Relaxed structures: NbPd3

The amount of Ge in NbPd3 was varied, by putting it in place of one Pd atom (site 1 of 2) in cells of 36, 20 and 8 atoms. In each cell the atoms and the lattice relaxed.

Ge substituting for Pd (site 1 of 2) in NbPd3 (I4/mmm), 3.7% Ge, relaxed in r2SCAN (our DFT code):
{"group": "I4/mmm", "cell": {"a": 11.7, "c": 8.039}, "sites": [["Ge", "2b", 0, 0, 0.5], ["Nb", "2a", 0, 0, 0], ["Nb", "8h", 0.1689, 0.1689, 0.5], ["Nb", "8i", 0, 0.3334, 0], ["Pd", "4d", 0, 0.5, 0.25], ["Pd", "8h", 0.1665, 0.1665, 0], ["Pd", "8j", 0, 0.3344, 0.5], ["Pd", "16k", 0.1668, 0.3332, 0.25], ["Pd", "16n", 0, 0.1671, 0.2487]]}

Ge substituting for Pd (site 1 of 2) in NbPd3 (I4/mmm), 3.7% Ge, relaxed in PBEsol (our DFT code):
{"group": "I4/mmm", "cell": {"a": 11.633, "c": 7.974}, "sites": [["Ge", "2b", 0, 0, 0.5], ["Nb", "2a", 0, 0, 0], ["Nb", "8h", 0.1692, 0.1692, 0.5], ["Nb", "8i", 0, 0.3335, 0], ["Pd", "4d", 0, 0.5, 0.25], ["Pd", "8h", 0.1664, 0.1664, 0], ["Pd", "8j", 0, 0.3342, 0.5], ["Pd", "16k", 0.1667, 0.3333, 0.25], ["Pd", "16n", 0, 0.167, 0.2492]]}

Ge substituting for Pd (site 1 of 2) in NbPd3 (I4/mmm), 3.7% Ge, relaxed in HSE06 (our DFT code):
{"group": "I4/mmm", "cell": {"a": 11.665, "c": 8.012}, "sites": [["Ge", "2b", 0, 0, 0.5], ["Nb", "2a", 0, 0, 0], ["Nb", "8h", 0.1696, 0.1696, 0.5], ["Nb", "8i", 0, 0.3332, 0], ["Pd", "4d", 0, 0.5, 0.25], ["Pd", "8h", 0.1664, 0.1664, 0], ["Pd", "8j", 0, 0.3349, 0.5], ["Pd", "16k", 0.1667, 0.3333, 0.25], ["Pd", "16n", 0, 0.167, 0.2494]]}

Ge substituting for Pd (site 1 of 2) in NbPd3 (I4/mmm), 6.67% Ge, relaxed in r2SCAN (our DFT code):
{"group": "I4/m", "cell": {"a": 8.728, "c": 8.036}, "sites": [["Ge", "2b", 0, 0, 0.5], ["Nb", "2a", 0, 0, 0], ["Nb", "8h", 0.1017, 0.3038, 0.5], ["Pd", "4d", 0, 0.5, 0.25], ["Pd", "8h", 0.0986, 0.2992, 0], ["Pd", "16i", 0.1001, 0.7993, 0.2497]]}

Ge substituting for Pd (site 1 of 2) in NbPd3 (I4/mmm), 6.67% Ge, relaxed in PBEsol (our DFT code):
{"group": "I4/m", "cell": {"a": 8.679, "c": 7.967}, "sites": [["Ge", "2b", 0, 0, 0.5], ["Nb", "2a", 0, 0, 0], ["Nb", "8h", 0.1018, 0.3044, 0.5], ["Pd", "4d", 0, 0.5, 0.25], ["Pd", "8h", 0.0989, 0.2989, 0], ["Pd", "16i", 0.1, 0.7995, 0.2502]]}

Ge substituting for Pd (site 1 of 2) in NbPd3 (I4/mmm), 6.67% Ge, relaxed in HSE06 (our DFT code):
{"group": "I4/m", "cell": {"a": 8.707, "c": 8.0}, "sites": [["Ge", "2b", 0, 0, 0.5], ["Nb", "2a", 0, 0, 0], ["Nb", "8h", 0.1024, 0.3053, 0.5], ["Pd", "4d", 0, 0.5, 0.25], ["Pd", "8h", 0.0978, 0.2988, 0], ["Pd", "16i", 0.1001, 0.7995, 0.2507]]}

Ge substituting for Pd (site 1 of 2) in NbPd3 (I4/mmm), 16.7% Ge, relaxed in r2SCAN (our DFT code):
8
Lattice="-1.943 1.943 4.0655 1.943 -1.943 4.0655 3.8935 3.8935 0" pbc="T T T"
Nb 0 0 0
Pd 1.947 1.947 0
Pd 1.955 0.012 2.033
Pd 3.882 1.939 2.033
Pd 0.012 1.955 2.033
Pd 1.939 3.882 2.033
Ge 0 0 4.066
Nb 1.947 1.947 4.066

Ge substituting for Pd (site 1 of 2) in NbPd3 (I4/mmm), 16.7% Ge, relaxed in PBEsol (our DFT code):
8
Lattice="-1.9339 1.9339 4.0254 1.9339 -1.9339 4.0254 3.8724 3.8724 0" pbc="T T T"
Nb 0 0 0
Pd 1.936 1.936 0
Pd 1.945 0.011 2.013
Pd 0.011 1.945 2.013
Pd 3.861 1.928 2.013
Pd 1.928 3.861 2.013
Ge 0 0 4.025
Nb 1.936 1.936 4.025

Ge substituting for Pd (site 1 of 2) in NbPd3 (I4/mmm), 16.7% Ge, relaxed in SCAN (VASP):
8
Lattice="-1.9404 1.9404 4.0562 1.9404 -1.9404 4.0562 3.8917 3.8917 0" pbc="T T T"
Nb 0 0 0
Pd 1.946 1.946 0
Pd 1.953 0.013 2.028
Pd 3.879 1.938 2.028
Pd 0.013 1.953 2.028
Pd 1.938 3.879 2.028
Ge 0 0 4.056
Nb 1.946 1.946 4.056

Ge substituting for Pd (site 1 of 2) in NbPd3 (I4/mmm), 16.7% Ge, relaxed in HSE06 (our DFT code):
8
Lattice="-1.9367 1.9367 4.053 1.9367 -1.9367 4.053 3.8839 3.8839 0" pbc="T T T"
Nb 0 0 0
Pd 1.942 1.942 0
Pd 1.948 0.011 2.026
Pd 0.011 1.948 2.026
Pd 3.873 1.936 2.026
Pd 1.936 3.873 2.026
Ge 0 0 4.053
Nb 1.942 1.942 4.053
